Relaxed structures: NbMoN

Biaxial strain was applied to NbMoN in the (001) plane. Positive strain is tensile. Indices refer to the conventional cell of the ordered crystal (P4/nmm). The atoms and the rest of the lattice relaxed, so that the only stress is the imposed one.

NbMoN (P4/nmm), relaxed in LDA (VASP):
{"group": "P4/nmm", "origin": 2, "cell": {"a": 3.075, "c": 7.707}, "sites": [["Mo", "2c", 0.25, 0.25, 0.4042], ["N", "2c", 0.25, 0.25, 0.1299], ["Nb", "2c", 0.25, 0.25, 0.8374]]}

NbMoN (P4/nmm), relaxed in r2SCAN+rVV10 (our DFT code):
{"group": "P4/nmm", "origin": 2, "cell": {"a": 3.085, "c": 7.78}, "sites": [["Mo", "2c", 0.25, 0.25, 0.4036], ["N", "2c", 0.25, 0.25, 0.1274], ["Nb", "2c", 0.25, 0.25, 0.8358]]}

NbMoN (P4/nmm), relaxed in BLYP (SIESTA):
{"group": "P4/nmm", "origin": 2, "cell": {"a": 3.143, "c": 7.946}, "sites": [["Mo", "2c", 0.25, 0.25, 0.4043], ["N", "2c", 0.25, 0.25, 0.1295], ["Nb", "2c", 0.25, 0.25, 0.8365]]}

NbMoN (P4/nmm), -2% biaxial strain in the (001) plane, relaxed in r2SCAN (our DFT code):
{"group": "P4/nmm", "origin": 2, "cell": {"a": 3.029, "c": 7.906}, "sites": [["Mo", "2c", 0.25, 0.25, 0.402], ["N", "2c", 0.25, 0.25, 0.127], ["Nb", "2c", 0.25, 0.25, 0.8357]]}

NbMoN (P4/nmm), -2% biaxial strain in the (001) plane, relaxed in PBEsol (our DFT code):
{"group": "P4/nmm", "origin": 2, "cell": {"a": 3.011, "c": 7.842}, "sites": [["Mo", "2c", 0.25, 0.25, 0.4018], ["N", "2c", 0.25, 0.25, 0.1278], ["Nb", "2c", 0.25, 0.25, 0.8386]]}

NbMoN (P4/nmm), -2% biaxial strain in the (001) plane, relaxed in LDA (VASP):
{"group": "P4/nmm", "origin": 2, "cell": {"a": 3.014, "c": 7.808}, "sites": [["Mo", "2c", 0.25, 0.25, 0.4027], ["N", "2c", 0.25, 0.25, 0.129], ["Nb", "2c", 0.25, 0.25, 0.8375]]}

NbMoN (P4/nmm), -2% biaxial strain in the (001) plane, relaxed in vdW-DF3-opt2 (Quantum ESPRESSO):
{"group": "P4/nmm", "origin": 2, "cell": {"a": 3.025, "c": 7.883}, "sites": [["Mo", "2c", 0.25, 0.25, 0.4021], ["N", "2c", 0.25, 0.25, 0.1274], ["Nb", "2c", 0.25, 0.25, 0.8378]]}

NbMoN (P4/nmm), -2% biaxial strain in the (001) plane, relaxed in r2SCAN+rVV10 (our DFT code):
{"group": "P4/nmm", "origin": 2, "cell": {"a": 3.023, "c": 7.887}, "sites": [["Mo", "2c", 0.25, 0.25, 0.402], ["N", "2c", 0.25, 0.25, 0.1266], ["Nb", "2c", 0.25, 0.25, 0.8359]]}

NbMoN (P4/nmm), -2% biaxial strain in the (001) plane, relaxed in HSE06 (our DFT code):
{"group": "P4/nmm", "origin": 2, "cell": {"a": 3.009, "c": 7.863}, "sites": [["Mo", "2c", 0.25, 0.25, 0.4017], ["N", "2c", 0.25, 0.25, 0.1268], ["Nb", "2c", 0.25, 0.25, 0.8358]]}

NbMoN (P4/nmm), -2% biaxial strain in the (001) plane, relaxed in BLYP (SIESTA):
{"group": "P4/nmm", "origin": 2, "cell": {"a": 3.08, "c": 8.064}, "sites": [["Mo", "2c", 0.25, 0.25, 0.4028], ["N", "2c", 0.25, 0.25, 0.1291], ["Nb", "2c", 0.25, 0.25, 0.8364]]}

NbMoN (P4/nmm), -1% biaxial strain in the (001) plane, relaxed in r2SCAN (our DFT code):
{"group": "P4/nmm", "origin": 2, "cell": {"a": 3.06, "c": 7.848}, "sites": [["Mo", "2c", 0.25, 0.25, 0.403], ["N", "2c", 0.25, 0.25, 0.1275], ["Nb", "2c", 0.25, 0.25, 0.8357]]}

NbMoN (P4/nmm), -1% biaxial strain in the (001) plane, relaxed in PBEsol (our DFT code):
{"group": "P4/nmm", "origin": 2, "cell": {"a": 3.042, "c": 7.788}, "sites": [["Mo", "2c", 0.25, 0.25, 0.4027], ["N", "2c", 0.25, 0.25, 0.1282], ["Nb", "2c", 0.25, 0.25, 0.8385]]}

NbMoN (P4/nmm), -1% biaxial strain in the (001) plane, relaxed in LDA (VASP):
{"group": "P4/nmm", "origin": 2, "cell": {"a": 3.045, "c": 7.755}, "sites": [["Mo", "2c", 0.25, 0.25, 0.4035], ["N", "2c", 0.25, 0.25, 0.1295], ["Nb", "2c", 0.25, 0.25, 0.8374]]}

NbMoN (P4/nmm), -1% biaxial strain in the (001) plane, relaxed in vdW-DF3-opt2 (Quantum ESPRESSO):
{"group": "P4/nmm", "origin": 2, "cell": {"a": 3.056, "c": 7.828}, "sites": [["Mo", "2c", 0.25, 0.25, 0.4029], ["N", "2c", 0.25, 0.25, 0.1279], ["Nb", "2c", 0.25, 0.25, 0.8376]]}

NbMoN (P4/nmm), -1% biaxial strain in the (001) plane, relaxed in r2SCAN+rVV10 (our DFT code):
{"group": "P4/nmm", "origin": 2, "cell": {"a": 3.054, "c": 7.83}, "sites": [["Mo", "2c", 0.25, 0.25, 0.4029], ["N", "2c", 0.25, 0.25, 0.1271], ["Nb", "2c", 0.25, 0.25, 0.8358]]}

NbMoN (P4/nmm), -1% biaxial strain in the (001) plane, relaxed in HSE06 (our DFT code):
{"group": "P4/nmm", "origin": 2, "cell": {"a": 3.039, "c": 7.807}, "sites": [["Mo", "2c", 0.25, 0.25, 0.4026], ["N", "2c", 0.25, 0.25, 0.1272], ["Nb", "2c", 0.25, 0.25, 0.8357]]}

NbMoN (P4/nmm), -1% biaxial strain in the (001) plane, relaxed in BLYP (SIESTA):
{"group": "P4/nmm", "origin": 2, "cell": {"a": 3.112, "c": 8.002}, "sites": [["Mo", "2c", 0.25, 0.25, 0.4036], ["N", "2c", 0.25, 0.25, 0.1293], ["Nb", "2c", 0.25, 0.25, 0.8364]]}

NbMoN (P4/nmm), +1% biaxial strain in the (001) plane, relaxed in r2SCAN (our DFT code):
{"group": "P4/nmm", "origin": 2, "cell": {"a": 3.122, "c": 7.752}, "sites": [["Mo", "2c", 0.25, 0.25, 0.4041], ["N", "2c", 0.25, 0.25, 0.1279], ["Nb", "2c", 0.25, 0.25, 0.8357]]}

NbMoN (P4/nmm), +1% biaxial strain in the (001) plane, relaxed in PBEsol (our DFT code):
{"group": "P4/nmm", "origin": 2, "cell": {"a": 3.103, "c": 7.692}, "sites": [["Mo", "2c", 0.25, 0.25, 0.404], ["N", "2c", 0.25, 0.25, 0.1289], ["Nb", "2c", 0.25, 0.25, 0.8385]]}

NbMoN (P4/nmm), +1% biaxial strain in the (001) plane, relaxed in LDA (VASP):
{"group": "P4/nmm", "origin": 2, "cell": {"a": 3.106, "c": 7.659}, "sites": [["Mo", "2c", 0.25, 0.25, 0.4049], ["N", "2c", 0.25, 0.25, 0.1303], ["Nb", "2c", 0.25, 0.25, 0.8376]]}

NbMoN (P4/nmm), +1% biaxial strain in the (001) plane, relaxed in vdW-DF3-opt2 (Quantum ESPRESSO):
{"group": "P4/nmm", "origin": 2, "cell": {"a": 3.118, "c": 7.734}, "sites": [["Mo", "2c", 0.25, 0.25, 0.4042], ["N", "2c", 0.25, 0.25, 0.1285], ["Nb", "2c", 0.25, 0.25, 0.8375]]}

NbMoN (P4/nmm), +1% biaxial strain in the (001) plane, relaxed in r2SCAN+rVV10 (our DFT code):
{"group": "P4/nmm", "origin": 2, "cell": {"a": 3.115, "c": 7.736}, "sites": [["Mo", "2c", 0.25, 0.25, 0.4041], ["N", "2c", 0.25, 0.25, 0.1276], ["Nb", "2c", 0.25, 0.25, 0.8358]]}

NbMoN (P4/nmm), +1% biaxial strain in the (001) plane, relaxed in HSE06 (our DFT code):
{"group": "P4/nmm", "origin": 2, "cell": {"a": 3.101, "c": 7.707}, "sites": [["Mo", "2c", 0.25, 0.25, 0.4042], ["N", "2c", 0.25, 0.25, 0.128], ["Nb", "2c", 0.25, 0.25, 0.8363]]}

NbMoN (P4/nmm), +1% biaxial strain in the (001) plane, relaxed in BLYP (SIESTA):
{"group": "P4/nmm", "origin": 2, "cell": {"a": 3.175, "c": 7.892}, "sites": [["Mo", "2c", 0.25, 0.25, 0.4049], ["N", "2c", 0.25, 0.25, 0.1296], ["Nb", "2c", 0.25, 0.25, 0.8368]]}

NbMoN (P4/nmm), +2% biaxial strain in the (001) plane, relaxed in r2SCAN (our DFT code):
{"group": "P4/nmm", "origin": 2, "cell": {"a": 3.153, "c": 7.71}, "sites": [["Mo", "2c", 0.25, 0.25, 0.4045], ["N", "2c", 0.25, 0.25, 0.128], ["Nb", "2c", 0.25, 0.25, 0.836]]}

NbMoN (P4/nmm), +2% biaxial strain in the (001) plane, relaxed in PBEsol (our DFT code):
{"group": "P4/nmm", "origin": 2, "cell": {"a": 3.134, "c": 7.645}, "sites": [["Mo", "2c", 0.25, 0.25, 0.4047], ["N", "2c", 0.25, 0.25, 0.1292], ["Nb", "2c", 0.25, 0.25, 0.8388]]}

NbMoN (P4/nmm), +2% biaxial strain in the (001) plane, relaxed in LDA (VASP):
{"group": "P4/nmm", "origin": 2, "cell": {"a": 3.137, "c": 7.614}, "sites": [["Mo", "2c", 0.25, 0.25, 0.4055], ["N", "2c", 0.25, 0.25, 0.1307], ["Nb", "2c", 0.25, 0.25, 0.8379]]}

NbMoN (P4/nmm), +2% biaxial strain in the (001) plane, relaxed in vdW-DF3-opt2 (Quantum ESPRESSO):
{"group": "P4/nmm", "origin": 2, "cell": {"a": 3.149, "c": 7.688}, "sites": [["Mo", "2c", 0.25, 0.25, 0.4049], ["N", "2c", 0.25, 0.25, 0.1288], ["Nb", "2c", 0.25, 0.25, 0.8378]]}

NbMoN (P4/nmm), +2% biaxial strain in the (001) plane, relaxed in r2SCAN+rVV10 (our DFT code):
{"group": "P4/nmm", "origin": 2, "cell": {"a": 3.146, "c": 7.693}, "sites": [["Mo", "2c", 0.25, 0.25, 0.4046], ["N", "2c", 0.25, 0.25, 0.1278], ["Nb", "2c", 0.25, 0.25, 0.836]]}

NbMoN (P4/nmm), +2% biaxial strain in the (001) plane, relaxed in HSE06 (our DFT code):
{"group": "P4/nmm", "origin": 2, "cell": {"a": 3.132, "c": 7.668}, "sites": [["Mo", "2c", 0.25, 0.25, 0.4045], ["N", "2c", 0.25, 0.25, 0.1281], ["Nb", "2c", 0.25, 0.25, 0.8366]]}

NbMoN (P4/nmm), +2% biaxial strain in the (001) plane, relaxed in BLYP (SIESTA):
{"group": "P4/nmm", "origin": 2, "cell": {"a": 3.206, "c": 7.84}, "sites": [["Mo", "2c", 0.25, 0.25, 0.4055], ["N", "2c", 0.25, 0.25, 0.1298], ["Nb", "2c", 0.25, 0.25, 0.8371]]}

NbMoN (P4/nmm), +2% biaxial strain in the (001) plane, other dimensions held, relaxed in r2SCAN (our DFT code):
{"group": "P4/nmm", "origin": 2, "cell": {"a": 3.153, "c": 7.797}, "sites": [["Mo", "2c", 0.25, 0.25, 0.4042], ["N", "2c", 0.25, 0.25, 0.1285], ["Nb", "2c", 0.25, 0.25, 0.8357]]}

NbMoN (P4/nmm), +2% biaxial strain in the (001) plane, other dimensions held, relaxed in PBEsol (our DFT code):
{"group": "P4/nmm", "origin": 2, "cell": {"a": 3.134, "c": 7.739}, "sites": [["Mo", "2c", 0.25, 0.25, 0.4041], ["N", "2c", 0.25, 0.25, 0.1296], ["Nb", "2c", 0.25, 0.25, 0.8386]]}

NbMoN (P4/nmm), +2% biaxial strain in the (001) plane, other dimensions held, relaxed in LDA (VASP):
{"group": "P4/nmm", "origin": 2, "cell": {"a": 3.137, "c": 7.706}, "sites": [["Mo", "2c", 0.25, 0.25, 0.405], ["N", "2c", 0.25, 0.25, 0.1311], ["Nb", "2c", 0.25, 0.25, 0.8377]]}

NbMoN (P4/nmm), +2% biaxial strain in the (001) plane, other dimensions held, relaxed in vdW-DF3-opt2 (Quantum ESPRESSO):
{"group": "P4/nmm", "origin": 2, "cell": {"a": 3.149, "c": 7.779}, "sites": [["Mo", "2c", 0.25, 0.25, 0.4044], ["N", "2c", 0.25, 0.25, 0.1292], ["Nb", "2c", 0.25, 0.25, 0.8376]]}

NbMoN (P4/nmm), +2% biaxial strain in the (001) plane, other dimensions held, relaxed in r2SCAN+rVV10 (our DFT code):
{"group": "P4/nmm", "origin": 2, "cell": {"a": 3.146, "c": 7.781}, "sites": [["Mo", "2c", 0.25, 0.25, 0.4042], ["N", "2c", 0.25, 0.25, 0.1283], ["Nb", "2c", 0.25, 0.25, 0.8358]]}

NbMoN (P4/nmm), +2% biaxial strain in the (001) plane, other dimensions held, relaxed in HSE06 (our DFT code):
{"group": "P4/nmm", "origin": 2, "cell": {"a": 3.132, "c": 7.756}, "sites": [["Mo", "2c", 0.25, 0.25, 0.4043], ["N", "2c", 0.25, 0.25, 0.1286], ["Nb", "2c", 0.25, 0.25, 0.8362]]}

NbMoN (P4/nmm), +2% biaxial strain in the (001) plane, other dimensions held, relaxed in BLYP (SIESTA):
{"group": "P4/nmm", "origin": 2, "cell": {"a": 3.206, "c": 7.946}, "sites": [["Mo", "2c", 0.25, 0.25, 0.4051], ["N", "2c", 0.25, 0.25, 0.1305], ["Nb", "2c", 0.25, 0.25, 0.8367]]}
